Relaxed structures: Ag

One point defect at a time was put into pure Ag: Ag vacancy; Ag interstitial; O interstitial. The perfect cell has 36 atoms. Its lattice was held, and the atoms relaxed.

A neutral O interstitial in Ag (P63/mmc), 36-atom cell, relaxed in PBEsol (VASP):
{"group": "P-3m1", "cell": {"a": 8.609, "c": 9.356}, "sites": [["Ag", "6i", 0.1108, 0.5554, 0.8743], ["Ag", "6i", 0.1111, 0.5555, 0.3735], ["Ag", "6i", 0.1115, 0.2229, 0.3761], ["Ag", "6i", 0.1208, 0.2415, 0.8631], ["Ag", "6i", 0.2224, 0.4447, 0.1245], ["Ag", "6i", 0.2234, 0.4468, 0.6204], ["O", "1a", 0, 0, 0]]}
